Tetragonal Zn2InPN4 from first principles

This crystal was built from Zn2GaPN4 (I-4) by replacing Ga by In.

VASP relaxed the cell in PBEsol, with PBE PAW potentials (N, P, Zn, In_d), a 520 eV cutoff, Gaussian smearing of 0.02 eV. That geometry also served for LDA+U (Quantum ESPRESSO; U = 6 eV on Zn 3d with atomic projectors). A copy was also relaxed with the hybrid HSE06 (VASP).

Computing times, on virtual CPUs of a shared Intel Xeon server
Method | k-points | One run
PBEsol (VASP) | 7×7×7 | not given
LDA+U (Quantum ESPRESSO) | 7×7×7 | 3.5 min on 2 CPUs
r2SCAN (VASP) | 7×7×7 | not given
v2-sregTM (VASP) | 7×7×7 | not given
RS-DDH (VASP) | 4×4×4 | not given
HSE06 (VASP) | 4×4×4 | not given
One run is the wall time to compute the 8-atom cell from scratch, at fixed geometry with those k-points, plus any analysis of its bands, orbitals and charges, which differs between methods. One run of RS-DDH (VASP) leaves out the run for its permittivity. Semilocal runs correct the energies, forces and stresses of HSE06 (VASP) for a coarse k-mesh, and a single run's time leaves them out.

The formation energy's elemental references include orthorhombic P. The HSE06 k-mesh is coarse, which can put its gap about 0.05 eV off.

data_Zn2InPN4
_symmetry_space_group_name_H-M 'I-4'
_symmetry_Int_Tables_number 82
_cell_length_a 4.54
_cell_length_b 4.54
_cell_length_c 8.918
_cell_angle_alpha 90
_cell_angle_beta 90
_cell_angle_gamma 90
loop_
_atom_site_label
_atom_site_fract_x
_atom_site_fract_y
_atom_site_fract_z
N1 0.2234 0.2974 0.3564
P1 0 0.5 0.25
Zn1 0 0 0
Zn2 0.5 0 0.25
In1 0 0 0.5

Zn has 4 N at 2.02 to 2.07 Å; In has 4 N at 2.12 Å; P has 4 N at 1.67 Å.

At 0 K, PBEsol finds no imaginary vibration at the zone centre.

Band gap (eV): PBEsol gives 1.44, HSE06 gives 2.79, LDA+U gives 1.58
Formation energy (eV/atom): PBEsol gives −0.389, HSE06 gives −0.365
Volume per atom (Å³): PBEsol gives 11.49, HSE06 gives 11.56
Mean static permittivity: PBEsol gives 11.3
Bulk modulus (GPa): PBEsol gives 175
Harmonic-mean electron mass (m_e): PBEsol gives 0.244

In PBEsol the gap is indirect; the valence edge is mainly N p. Local-orbital optB88-vdW in the program SIESTA disagrees on the formation energy, giving −0.571 eV/atom.